Crystal record: PtPdSi (C2/m)

The starting structure is that of Pt2Si (I4/mmm), with 1/2 of the Pt replaced by Pd in one ordered arrangement.

The geometry is from PBEsol (VASP, 450 eV cutoff) under symmetry constraints.

Computing times, on virtual CPUs of a shared server
Method | k-points | One run
PBEsol (VASP) | 11×11×6 | 3.4 min on 1 CPU
r2SCAN (VASP) | 11×11×6 | 3.4 min on 4 CPUs
One run is the wall time to compute the 6-atom cell from scratch, at fixed geometry with those k-points, plus any analysis of its bands, orbitals and charges, which differs between methods.

The density of states is a broadened average over interpolated bands, and can be 20% or more from the value at the Fermi level itself.

data_PtPdSi
_symmetry_space_group_name_H-M 'C2/m'
_symmetry_Int_Tables_number 12
_cell_length_a 7.061
_cell_length_b 3.929
_cell_length_c 7.1
_cell_angle_alpha 90
_cell_angle_beta 112.23
_cell_angle_gamma 90
loop_
_atom_site_label
_atom_site_fract_x
_atom_site_fract_y
_atom_site_fract_z
Si1 0.2476 0 0.2462
Pd1 0.3748 0 0.6218
Pt1 0.1249 0 0.8721

Property | PBEsol
Formation energy (eV/atom) | −0.721
Volume per atom (Å³) | 15.20
Density of states at E_F (states/eV per atom) | 0.31

It has no band gap in PBEsol, and the states at the Fermi level are mainly Pd d and Pt d.

The machine-learned potential SevenNet-l3i5 relaxes the crystal into a higher symmetry, or very nearly so.